Trigonal Hf2CoCu3Al2 from first principles

The starting structure is a calculated one from the Open Quantum Materials Database.

The geometry is from r2SCAN (our DFT code, 500 eV cutoff) under symmetry constraints. Values from the hybrid HSE06 (our DFT code), PBEsol (our DFT code) and the machine-learned potential MACE-MPA-0 follow a separate relaxation.

Computing times, on virtual CPUs of a shared Intel Xeon server
Method | k-points | One run
r2SCAN (our DFT code) | 11×11×5 | 2.6 min on 2 CPUs
r2SCAN (GPAW) | 11×11×5 | not given
PBEsol (our DFT code) | 11×11×5 | 2.9 min on 1 CPU
r2SCAN+rVV10 (our DFT code) | 11×11×5 | 2.8 min on 1 CPU
HSE06 (our DFT code) | 9×9×4 | 3.8 min on 8 CPUs
MACE-MPA-0 | n/a | under 1 s on 1 CPU
One run is the wall time to compute the 8-atom cell from scratch, at fixed geometry with those k-points, plus any analysis of its bands, orbitals and charges, which differs between methods.

The properties listed below are for a state with no moment on Co. HSE06 tends to make a metal's bands too wide and its moments too large, so a GGA is often nearer to measurement. The density of states is a broadened average over interpolated bands, and can be 20% or more from the value at the Fermi level itself.

Property | Method and value
Formation energy (eV/atom) | r2SCAN gives −0.373, HSE06 gives −0.296, PBEsol gives −0.390, MACE-MPA-0 gives −0.378
Volume per atom (Å³) | r2SCAN gives 14.74, HSE06 gives 14.92, PBEsol gives 14.56, MACE-MPA-0 gives 15.06
Bulk modulus (GPa) | PBEsol gives 152, MACE-MPA-0 gives 141
Density of states at E_F (states/eV per atom) | r2SCAN gives 0.48, HSE06 gives 0.40, PBEsol gives 0.53
Shear modulus (GPa) | PBEsol gives 76, MACE-MPA-0 gives 69
Debye temperature from elasticity (K) | PBEsol gives 385, MACE-MPA-0 gives 370
Highest phonon at Γ (cm⁻¹) | HSE06 gives 342, PBEsol gives 351, MACE-MPA-0 gives 325

It has no band gap in r2SCAN. It has none in HSE06 either. GAM in the program VASP disagrees on the formation energy, giving −0.152 eV/atom.

At 0 K, PBEsol finds no imaginary vibration at the zone centre.

The crystal is trigonal (P3m1). Its primitive cell in extended XYZ format, in Å:
8
Lattice="2.066 3.5784 0 2.066 -3.5784 0 0 0 -7.9766" pbc="T T T"
Al 2.066 1.193 -2.075
Al 2.066 1.193 -5.971
Co 0 0 -2.588
Cu 0 0 -5.238
Cu 2.066 -1.193 -1.239
Cu 2.066 -1.193 -6.634
Hf 0 0 -7.976
Hf 2.066 -1.193 -3.865